Relaxed structures: NiCuIn4

Hydrostatic pressure was applied to NiCuIn4. The atoms and the lattice relaxed at each pressure.

NiCuIn4 (P4/mmm), relaxed in TM (VASP):
{"group": "P4/mmm", "cell": {"a": 4.354, "c": 6.197}, "sites": [["Cu", "1d", 0.5, 0.5, 0.5], ["In", "4i", 0, 0.5, 0.2441], ["Ni", "1a", 0, 0, 0]]}

NiCuIn4 (P4/mmm), relaxed in r2SCAN+SOC (our DFT code):
{"group": "P4/mmm", "cell": {"a": 4.389, "c": 6.242}, "sites": [["Cu", "1d", 0.5, 0.5, 0.5], ["In", "4i", 0, 0.5, 0.2434], ["Ni", "1a", 0, 0, 0]]}

NiCuIn4 (P4/mmm), at 1.5 GPa, relaxed in r2SCAN (our DFT code):
{"group": "P4/mmm", "cell": {"a": 4.364, "c": 6.212}, "sites": [["Cu", "1d", 0.5, 0.5, 0.5], ["In", "4i", 0, 0.5, 0.2437], ["Ni", "1a", 0, 0, 0]]}

NiCuIn4 (P4/mmm), at 1.5 GPa, relaxed in PBEsol (our DFT code):
{"group": "P4/mmm", "cell": {"a": 4.34, "c": 6.173}, "sites": [["Cu", "1d", 0.5, 0.5, 0.5], ["In", "4i", 0, 0.5, 0.2439], ["Ni", "1a", 0, 0, 0]]}

NiCuIn4 (P4/mmm), at 1.5 GPa, relaxed in TM (VASP):
{"group": "P4/mmm", "cell": {"a": 4.331, "c": 6.166}, "sites": [["Cu", "1d", 0.5, 0.5, 0.5], ["In", "4i", 0, 0.5, 0.2444], ["Ni", "1a", 0, 0, 0]]}

NiCuIn4 (P4/mmm), at 1.5 GPa, relaxed in r2SCAN+SOC (our DFT code):
{"group": "P4/mmm", "cell": {"a": 4.364, "c": 6.206}, "sites": [["Cu", "1d", 0.5, 0.5, 0.5], ["In", "4i", 0, 0.5, 0.2437], ["Ni", "1a", 0, 0, 0]]}

NiCuIn4 (P4/mmm), at 1.5 GPa, relaxed in HSE06 (our DFT code):
{"group": "P4/mmm", "cell": {"a": 4.368, "c": 6.266}, "sites": [["Cu", "1d", 0.5, 0.5, 0.5], ["In", "4i", 0, 0.5, 0.243], ["Ni", "1a", 0, 0, 0]]}

NiCuIn4 (P4/mmm), at 3 GPa, relaxed in r2SCAN (our DFT code):
{"group": "P4/mmm", "cell": {"a": 4.341, "c": 6.179}, "sites": [["Cu", "1d", 0.5, 0.5, 0.5], ["In", "4i", 0, 0.5, 0.244], ["Ni", "1a", 0, 0, 0]]}

NiCuIn4 (P4/mmm), at 3 GPa, relaxed in PBEsol (our DFT code):
{"group": "P4/mmm", "cell": {"a": 4.317, "c": 6.14}, "sites": [["Cu", "1d", 0.5, 0.5, 0.5], ["In", "4i", 0, 0.5, 0.2442], ["Ni", "1a", 0, 0, 0]]}

NiCuIn4 (P4/mmm), at 3 GPa, relaxed in TM (VASP):
{"group": "P4/mmm", "cell": {"a": 4.312, "c": 6.134}, "sites": [["Cu", "1d", 0.5, 0.5, 0.5], ["In", "4i", 0, 0.5, 0.2447], ["Ni", "1a", 0, 0, 0]]}

NiCuIn4 (P4/mmm), at 3 GPa, relaxed in r2SCAN+SOC (our DFT code):
{"group": "P4/mmm", "cell": {"a": 4.341, "c": 6.173}, "sites": [["Cu", "1d", 0.5, 0.5, 0.5], ["In", "4i", 0, 0.5, 0.244], ["Ni", "1a", 0, 0, 0]]}

NiCuIn4 (P4/mmm), at 3 GPa, relaxed in HSE06 (our DFT code):
{"group": "P4/mmm", "cell": {"a": 4.343, "c": 6.229}, "sites": [["Cu", "1d", 0.5, 0.5, 0.5], ["In", "4i", 0, 0.5, 0.2433], ["Ni", "1a", 0, 0, 0]]}

NiCuIn4 (P4/mmm), at 6 GPa, relaxed in r2SCAN (our DFT code):
{"group": "P4/mmm", "cell": {"a": 4.3, "c": 6.12}, "sites": [["Cu", "1d", 0.5, 0.5, 0.5], ["In", "4i", 0, 0.5, 0.2444], ["Ni", "1a", 0, 0, 0]]}

NiCuIn4 (P4/mmm), at 6 GPa, relaxed in PBEsol (our DFT code):
{"group": "P4/mmm", "cell": {"a": 4.277, "c": 6.083}, "sites": [["Cu", "1d", 0.5, 0.5, 0.5], ["In", "4i", 0, 0.5, 0.2446], ["Ni", "1a", 0, 0, 0]]}

NiCuIn4 (P4/mmm), at 6 GPa, relaxed in TM (VASP):
{"group": "P4/mmm", "cell": {"a": 4.276, "c": 6.077}, "sites": [["Cu", "1d", 0.5, 0.5, 0.5], ["In", "4i", 0, 0.5, 0.2448], ["Ni", "1a", 0, 0, 0]]}

NiCuIn4 (P4/mmm), at 6 GPa, relaxed in r2SCAN+SOC (our DFT code):
{"group": "P4/mmm", "cell": {"a": 4.3, "c": 6.114}, "sites": [["Cu", "1d", 0.5, 0.5, 0.5], ["In", "4i", 0, 0.5, 0.2444], ["Ni", "1a", 0, 0, 0]]}

NiCuIn4 (P4/mmm), at 6 GPa, relaxed in HSE06 (our DFT code):
{"group": "P4/mmm", "cell": {"a": 4.299, "c": 6.166}, "sites": [["Cu", "1d", 0.5, 0.5, 0.5], ["In", "4i", 0, 0.5, 0.2439], ["Ni", "1a", 0, 0, 0]]}

NiCuIn4 (P4/mmm), at 6 GPa, relaxed in LDA (SIESTA):
{"group": "P4/mmm", "cell": {"a": 4.243, "c": 6.038}, "sites": [["Cu", "1d", 0.5, 0.5, 0.5], ["In", "4i", 0, 0.5, 0.2446], ["Ni", "1a", 0, 0, 0]]}
